Relaxed structures: PtCu2Al

One point defect at a time was put into PtCu2Al: Cu vacancy; Pt-on-Cu antisite; Cu-on-Pt antisite. The perfect cell has 32 atoms. Its lattice was held, and the atoms relaxed.

A neutral Cu vacancy in PtCu2Al (P4/mmm), 32-atom cell, relaxed in r2SCAN (VASP):
{"group": "Fmmm", "cell": {"a": 7.72, "b": 14.684, "c": 14.684}, "sites": [["Al", "16k", 0.25, 0.1266, 0.25], ["Al", "16o", 0.2432, 0.1203, 0], ["Cu", "4b", 0, 0, 0.5], ["Cu", "8c", 0, 0.25, 0.25], ["Cu", "8h", 0, 0.2493, 0], ["Cu", "8i", 0, 0, 0.2481], ["Cu", "16m", 0, 0.1236, 0.1246], ["Cu", "16m", 0, 0.1251, 0.3753], ["Pt", "16j", 0.25, 0.25, 0.1234], ["Pt", "16n", 0.2489, 0, 0.3736]]}

A neutral Cu vacancy in PtCu2Al (P4/mmm), 32-atom cell, relaxed in PBEsol (VASP):
{"group": "Fmmm", "cell": {"a": 7.646, "b": 14.678, "c": 14.678}, "sites": [["Al", "16k", 0.25, 0.1265, 0.25], ["Al", "16o", 0.242, 0.1202, 0.5], ["Cu", "4a", 0, 0, 0], ["Cu", "8c", 0, 0.25, 0.25], ["Cu", "8h", 0, 0.2495, 0.5], ["Cu", "8i", 0, 0, 0.2517], ["Cu", "16m", 0, 0.1238, 0.3751], ["Cu", "16m", 0, 0.1251, 0.1244], ["Pt", "16j", 0.25, 0.25, 0.1234], ["Pt", "16n", 0.249, 0, 0.1264]]}

A neutral Pt-on-Cu antisite in PtCu2Al (P4/mmm), 32-atom cell, relaxed in r2SCAN (VASP):
{"group": "Fmmm", "cell": {"a": 7.72, "b": 14.684, "c": 14.684}, "sites": [["Al", "16k", 0.25, 0.1286, 0.25], ["Al", "16o", 0.248, 0.1214, 0], ["Cu", "4b", 0, 0, 0.5], ["Cu", "8c", 0, 0.25, 0.25], ["Cu", "8h", 0, 0.25, 0], ["Cu", "8i", 0, 0, 0.2492], ["Cu", "16m", 0, 0.1257, 0.3758], ["Cu", "16m", 0, 0.1259, 0.1287], ["Pt", "4a", 0, 0, 0], ["Pt", "16j", 0.25, 0.25, 0.1218], ["Pt", "16n", 0.2449, 0, 0.3687]]}

A neutral Pt-on-Cu antisite in PtCu2Al (P4/mmm), 32-atom cell, relaxed in PBEsol (VASP):
{"group": "Fmmm", "cell": {"a": 7.646, "b": 14.678, "c": 14.678}, "sites": [["Al", "16k", 0.25, 0.1279, 0.25], ["Al", "16o", 0.2483, 0.1223, 0.5], ["Cu", "4a", 0, 0, 0], ["Cu", "8c", 0, 0.25, 0.25], ["Cu", "8h", 0, 0.2499, 0.5], ["Cu", "8i", 0, 0, 0.2511], ["Cu", "16m", 0, 0.1258, 0.3718], ["Cu", "16m", 0, 0.1258, 0.1242], ["Pt", "4b", 0, 0, 0.5], ["Pt", "16j", 0.25, 0.25, 0.1226], ["Pt", "16n", 0.2446, 0, 0.1306]]}

A neutral Cu-on-Pt antisite in PtCu2Al (P4/mmm), 32-atom cell, relaxed in r2SCAN (VASP):
{"group": "I4/mmm", "cell": {"a": 10.383, "c": 7.72}, "sites": [["Al", "8i", 0, 0.2508, 0], ["Al", "8j", 0, 0.2489, 0.5], ["Cu", "2a", 0, 0, 0], ["Cu", "16k", 0.1254, 0.3746, 0.25], ["Cu", "16m", 0.1235, 0.1235, 0.246], ["Pt", "2b", 0, 0, 0.5], ["Pt", "4c", 0, 0.5, 0], ["Pt", "8h", 0.2492, 0.2492, 0]]}

A neutral Cu-on-Pt antisite in PtCu2Al (P4/mmm), 32-atom cell, relaxed in PBEsol (VASP):
{"group": "I4/mmm", "cell": {"a": 10.379, "c": 7.646}, "sites": [["Al", "8i", 0, 0.2506, 0], ["Al", "8j", 0, 0.249, 0.5], ["Cu", "2a", 0, 0, 0], ["Cu", "16k", 0.1254, 0.3746, 0.25], ["Cu", "16m", 0.1236, 0.1236, 0.2462], ["Pt", "2b", 0, 0, 0.5], ["Pt", "4c", 0, 0.5, 0], ["Pt", "8h", 0.2492, 0.2492, 0]]}
